Monoclinic Ca2V3O8 from first principles

The starting structure is Materials Project mp-1284741.

Method
VASP relaxed the atoms and the lattice in PBE+U, with PBE PAW potentials (O, Ca_pv, V_pv), a 520 eV cutoff, Gaussian smearing of 0.05 eV, U = 3.25 eV on V d and 4×4×5 k-points along the computed cell's own vectors. r2SCAN was run once at that geometry, with no U, from the same starting spins. The spins are collinear and spin–orbit coupling is left out, so no moment has an orbital part. An atom's moment is the part within a sphere round it, so the atoms' moments needn't add up to the cell's. In a test, such moments on V to Ni lay typically 0.2 to 0.4 μB from measured ordered moments. In a test, a search of spin orders like the one below ended with antiparallel spins for three in four known antiferromagnets, and with parallel ones for seven in eight ferromagnets.

Computing times, on virtual CPUs of a shared Intel Xeon server
Method | k-points | Work | Runs | Total CPU time
PBE+U (VASP) | 4×4×5 | 1 cell of 13 atoms, relaxed | 6 | 4.2 h
r2SCAN (VASP) | 4×4×5 | 1 cell of 13 atoms, fixed geometry | 1 | 25 min
A total includes any relaxation, mostly from another method's geometry, and further runs for band edges, spin states, other properties or references, whose cells and meshes can differ.

The PBE+U formation energy is against the pure elements, each relaxed by the same method but with no U on V. It includes the fitted corrections of Wang et al. (2021) that the Materials Project uses: −0.687 eV for each O and −1.700 eV for each V. In a test on known compounds, such values lay typically 0.05 eV per atom from measured enthalpies, and over 0.18 in one case of ten. It doesn't show whether the crystal is stable against other compounds.

Structure
The crystal is monoclinic (C2/m). Its 13-atom cell in extended XYZ format, in Å:
13
Lattice="5.6248 -3.123 -0.0115 5.6248 3.123 -0.0115 -1.782 0 4.6347" pbc="T T T"
O 4.384 0 0.22
O 5.083 0 4.392
O 9.941 0 0.466
O -0.474 0 4.145
O 6.116 -1.755 1.783
O 6.116 1.755 1.783
O 3.351 -1.755 2.828
O 3.351 1.755 2.828
Ca 6.963 0 3.045
Ca 2.504 0 1.567
V -0.891 0 2.317
V 5.625 1.446 -0.012
V 5.625 -1.446 -0.012

Spin moments in μB, in the same order of atoms:
PBE+U: −0.01 −0.01 −0.04 −0.04 −0.03 −0.03 −0.03 −0.03 0.00 0.00 1.01 1.04 1.04
r2SCAN: 0.00 0.00 −0.04 −0.04 −0.03 −0.03 −0.03 −0.03 0.00 0.00 1.01 1.03 1.03

Results
Net spin moment of the 13-atom cell: PBE+U gives 3.00 μB, r2SCAN gives 3.00 μB
Formation energy: PBE+U gives −2.871 eV/atom
Volume: PBE+U gives 12.52 Å³ per atom

In PBE+U the state given has parallel spins, and a gap at the computed k-points. Its spins started with sizes of 3 μB on V. The crystal was first relaxed from a start with parallel spins, and two other patterns of signs were then tried at that geometry. The first state is the one given. The nearest other had antiparallel spins that cancel, and lay within 1 meV per atom of V of it, above or below. So small a difference leaves the true order open. The relaxation kept the symmetry of the atoms and their starting spins. Any distortions of under 0.02 Å were then averaged out.